Tetragonal Mg2HfTiO6 from first principles

Mg2HfTiO6 was derived from Sr2HfTiO6 (I4/m; itself made from SrTiO3 by substitution) by replacing Sr by Mg.

Method
Structure relaxed by PBEsol in the program VASP.

Computing times, on virtual CPUs of a shared server
Method | k-points | One run
PBEsol (VASP) | 6×6×6 | 2 min on 1 CPU
One run is the wall time to compute the 10-atom cell from scratch, at fixed geometry with those k-points, plus any analysis of its bands, orbitals and charges, which differs between methods.

A machine-learned potential finds that this structure, once disturbed, distorts and gains at least 245 meV per atom.

Properties
Property | PBEsol
Band gap (eV) | 2.58
Formation energy (eV/atom) | −2.900
Volume per atom (Å³) | 11.17
Harmonic-mean electron mass (m_e) | 0.348
Mean electronic permittivity | 5.31
Highest TO phonon at Γ (cm⁻¹) | 900

In PBEsol the gap is direct; the valence edge is mainly O p; the conduction edge is mainly Mg s and O s.

Stability
At 0 K, PBEsol finds it unstable, with imaginary vibration at the zone centre (down to 266i cm⁻¹).

Structure
The crystal is tetragonal (I4/m). Its primitive cell in POSCAR format:
Mg2HfTiO6
1.0
-2.6924 2.6924 3.8522
2.6924 -2.6924 3.8522
2.6924 2.6924 -3.8522
O Ti Mg Hf
6 1 2 1
Direct
0.8301 0.3426 0.1727
0.3426 0.1699 0.5125
0.6574 0.8301 0.4875
0.1699 0.6574 0.8273
0.7425 0.7425 0
0.2575 0.2575 0
0.5 0.5 0
0.75 0.25 0.5
0.25 0.75 0.5
0 0 0

Hf has 6 O at 1.98 to 2.06 Å; Mg has 8 O at 2.29 to 2.69 Å; Ti has 6 O at 1.87 to 1.97 Å.